Relaxed structures: Zn2Ti3O8

In Zn2Ti3O8, a fraction x of the Zn atoms was replaced by Cd. Every composition used one cell of 13 atoms with 2 of these sites, and the atoms and the lattice relaxed.

Zn2Ti3O8 (R-3m), relaxed in r2SCAN (VASP):
{"group": "R-3m", "cell": {"a": 5.973, "c": 14.136}, "sites": [["O", "6c", 0, 0, 0.2435], ["O", "18h", 0.0225, 0.5113, 0.7636], ["Ti", "9d", 0, 0.5, 0.5], ["Zn", "6c", 0, 0, 0.3852]]}

ZnCdTi3O8 (R3m), relaxed in PBEsol (VASP):
{"group": "R3m", "cell": {"a": 6.013, "c": 14.825}, "sites": [["Cd", "3a", 0, 0, 0.3812], ["O", "3a", 0, 0, 0.2381], ["O", "3a", 0, 0, 0.7582], ["O", "9b", 0.0415, 0.5208, 0.7681], ["O", "9b", 0.1759, 0.3518, 0.5671], ["Ti", "9b", 0.1668, 0.3335, 0.8338], ["Zn", "3a", 0, 0, 0.6156]]}

Cd2Ti3O8 (R-3m), relaxed in PBEsol (VASP):
{"group": "R-3m", "cell": {"a": 6.051, "c": 15.545}, "sites": [["Cd", "6c", 0, 0, 0.3773], ["O", "6c", 0, 0, 0.2369], ["O", "18h", 0.0354, 0.5177, 0.7706], ["Ti", "9d", 0, 0.5, 0.5]]}
